Relaxed structures: TiAgF6

In TiAgF6, every F atom was replaced by Cl or Br. Each began in the structure of TiAgF6, and the atoms and the lattice relaxed within its symmetry.

TiAgF6 (P-1), spin-polarized, relaxed in r2SCAN (VASP) (doubtful):
{"group": "P-1", "cell": {"a": 5.046, "b": 5.132, "c": 5.501, "alpha": 64.83, "beta": 89.04, "gamma": 60.82}, "sites": [["Ag", "1a", 0, 0, 0], ["F", "2i", 0.1334, 0.1385, 0.2644], ["F", "2i", 0.2544, 0.1591, 0.7293], ["F", "2i", 0.4436, 0.4202, 0.2867], ["Ti", "1f", 0.5, 0, 0.5]]}

TiAgF6 (P-1), spin-polarized, relaxed in PBEsol (GPAW):
{"group": "P-1", "cell": {"a": 5.104, "b": 5.282, "c": 5.5, "alpha": 115.62, "beta": 90.49, "gamma": 118.5}, "sites": [["Ag", "1a", 0, 0, 0], ["F", "2i", 0.1528, 0.5847, 0.29], ["F", "2i", 0.272, 0.1346, 0.7419], ["F", "2i", 0.398, 0.143, 0.27], ["Ti", "1f", 0.5, 0, 0.5]]}

TiAgF6 (P-1), spin-polarized, relaxed in LDA+U (SIESTA):
{"group": "P-1", "cell": {"a": 4.881, "b": 4.89, "c": 5.379, "alpha": 64.85, "beta": 88.95, "gamma": 61.06}, "sites": [["Ag", "1a", 0, 0, 0], ["F", "2i", 0.1109, 0.1691, 0.2626], ["F", "2i", 0.2591, 0.1822, 0.7321], ["F", "2i", 0.4685, 0.4258, 0.2815], ["Ti", "1f", 0.5, 0, 0.5]]}
